Relaxed structures: Ti3Rh2Pd

Films of Ti3Rh2Pd were cut with (110) or (101) faces. Each has the bulk's composition, and bare surfaces. Indices refer to the conventional cell of the ordered crystal (P4/mmm). On the tetragonal axes of the simpler crystal in which Rh and Pd aren't told apart, (110) is of the type {110} and (101) is of the type {301}. The in-plane lattice was held at the bulk's, and all atoms relaxed.

Ti3Rh2Pd (P4/mmm), relaxed in PBEsol:
{"group": "P4/mmm", "cell": {"a": 2.894, "c": 10.511}, "sites": [["Pd", "1d", 0.5, 0.5, 0.5], ["Rh", "2h", 0.5, 0.5, 0.1585], ["Ti", "1a", 0, 0, 0], ["Ti", "2g", 0, 0, 0.3237]]}

Ti3Rh2Pd (P4/mmm), relaxed in r2SCAN+rVV10:
{"group": "P4/mmm", "cell": {"a": 2.925, "c": 10.424}, "sites": [["Pd", "1d", 0.5, 0.5, 0.5], ["Rh", "2h", 0.5, 0.5, 0.1566], ["Ti", "1a", 0, 0, 0], ["Ti", "2g", 0, 0, 0.324]]}

The (110) surface of Ti3Rh2Pd (P4/mmm), 8.2 Å film, relaxed in r2SCAN:
24
Lattice="10.4457 0 0 0 4.1508 0 0 0 19.1396" pbc="T T F"
Ti 0 2.075 6.165
Ti 3.158 2.075 6.446
Ti 7.288 2.075 6.446
Rh 1.624 0 6.541
Rh 8.821 0 6.541
Pd 5.223 0 6.721
Ti 0 0 8.448
Ti 3.347 0 8.53
Ti 7.099 0 8.53
Rh 1.571 2.075 8.511
Rh 8.875 2.075 8.511
Pd 5.223 2.075 8.576
Rh 1.571 0 10.629
Pd 5.223 0 10.563
Rh 8.875 0 10.629
Ti 3.347 2.075 10.61
Ti 7.099 2.075 10.61
Ti 0 2.075 10.692
Pd 5.223 2.075 12.419
Rh 1.624 2.075 12.599
Rh 8.821 2.075 12.599
Ti 3.158 0 12.694
Ti 7.288 0 12.694
Ti 0 0 12.975

The (110) surface of Ti3Rh2Pd (P4/mmm), 8.2 Å film, relaxed in PBEsol:
24
Lattice="10.5113 0 0 0 4.0931 0 0 0 19.1396" pbc="T T F"
Ti 0 2.047 6.207
Ti 3.185 2.047 6.537
Ti 7.326 2.047 6.537
Rh 1.619 0 6.564
Rh 8.893 0 6.564
Pd 5.256 0 6.745
Ti 0 0 8.463
Rh 1.559 2.047 8.525
Rh 8.952 2.047 8.525
Ti 3.371 0 8.564
Ti 7.14 0 8.564
Pd 5.256 2.047 8.573
Rh 1.559 0 10.614
Pd 5.256 0 10.567
Rh 8.952 0 10.614
Ti 3.371 2.047 10.576
Ti 7.14 2.047 10.576
Ti 0 2.047 10.676
Pd 5.256 2.047 12.394
Ti 3.185 0 12.603
Ti 7.326 0 12.603
Rh 1.619 2.047 12.576
Rh 8.893 2.047 12.576
Ti 0 0 12.933

The (110) surface of Ti3Rh2Pd (P4/mmm), 8.2 Å film, relaxed in r2SCAN+rVV10:
24
Lattice="10.4233 0 0 0 4.136 0 0 0 19.1396" pbc="T T F"
Ti 0 2.068 6.169
Ti 3.166 2.068 6.442
Ti 7.257 2.068 6.442
Rh 1.627 0 6.548
Rh 8.796 0 6.548
Pd 5.212 0 6.726
Ti 0 0 8.451
Ti 3.34 0 8.534
Ti 7.083 0 8.534
Rh 1.568 2.068 8.514
Rh 8.855 2.068 8.514
Pd 5.212 2.068 8.582
Rh 1.568 0 10.626
Pd 5.212 0 10.558
Rh 8.855 0 10.626
Ti 3.34 2.068 10.606
Ti 7.083 2.068 10.606
Ti 0 2.068 10.688
Pd 5.212 2.068 12.414
Rh 1.627 2.068 12.592
Rh 8.796 2.068 12.592
Ti 3.166 0 12.697
Ti 7.257 0 12.697
Ti 0 0 12.971

The (101) surface of Ti3Rh2Pd (P4/mmm), 11.2 Å film, relaxed in r2SCAN:
24
Lattice="10.8501 0 0 0 2.9351 0 0 0 23.2771" pbc="T T F"
Rh 1.524 1.468 6.614
Ti 6.867 0 6.903
Ti 10.437 0 7.257
Pd 4.724 1.468 7.488
Rh 8.509 1.468 8.25
Ti 2.623 0 8.268
Ti 6.111 0 9.284
Rh 0.605 1.468 9.313
Ti 9.412 0 10.176
Pd 3.638 1.468 10.23
Rh 7.486 1.468 11.177
Ti 1.677 0 11.436
Ti 5.35 0 11.842
Rh 10.391 1.468 12.1
Pd 3.39 1.468 13.048
Ti 8.465 0 13.101
Ti 0.916 0 13.993
Rh 6.422 1.468 13.964
Ti 4.404 0 15.009
Rh 9.368 1.468 15.028
Pd 2.303 1.468 15.789
Ti 7.44 0 16.02
Ti 0.16 0 16.375
Rh 5.503 1.468 16.663

The (101) surface of Ti3Rh2Pd (P4/mmm), 11.2 Å film, relaxed in PBEsol:
24
Lattice="10.9025 0 0 0 2.8942 0 0 0 23.2771" pbc="T T F"
Rh 1.471 1.447 6.667
Ti 6.877 0 6.907
Ti 10.43 0 7.313
Pd 4.722 1.447 7.528
Ti 2.613 0 8.303
Rh 8.466 1.447 8.305
Ti 6.127 0 9.311
Rh 0.589 1.447 9.334
Ti 9.444 0 10.188
Pd 3.687 1.447 10.25
Rh 7.509 1.447 11.187
Ti 1.675 0 11.41
Ti 5.386 0 11.867
Rh 10.454 1.447 12.09
Pd 3.374 1.447 13.028
Ti 8.52 0 13.089
Rh 6.472 1.447 13.943
Ti 0.934 0 13.966
Ti 4.448 0 14.974
Rh 9.498 1.447 14.972
Pd 2.339 1.447 15.749
Ti 7.533 0 15.964
Ti 0.184 0 16.37
Rh 5.59 1.447 16.61

The (101) surface of Ti3Rh2Pd (P4/mmm), 11.2 Å film, relaxed in r2SCAN+rVV10:
24
Lattice="10.8257 0 0 0 2.9246 0 0 0 23.2771" pbc="T T F"
Rh 1.51 1.462 6.63
Ti 6.845 0 6.904
Ti 10.396 0 7.264
Pd 4.7 1.462 7.493
Ti 2.611 0 8.28
Rh 8.471 1.462 8.273
Ti 6.09 0 9.288
Rh 0.599 1.462 9.321
Ti 9.392 0 10.183
Pd 3.633 1.462 10.234
Rh 7.466 1.462 11.176
Ti 1.674 0 11.433
Ti 5.337 0 11.844
Rh 10.371 1.462 12.101
Pd 3.378 1.462 13.043
Ti 8.445 0 13.094
Ti 0.921 0 13.989
Rh 6.412 1.462 13.956
Ti 4.4 0 14.997
Rh 9.366 1.462 15.004
Pd 2.311 1.462 15.784
Ti 7.442 0 16.013
Ti 0.167 0 16.373
Rh 5.501 1.462 16.648
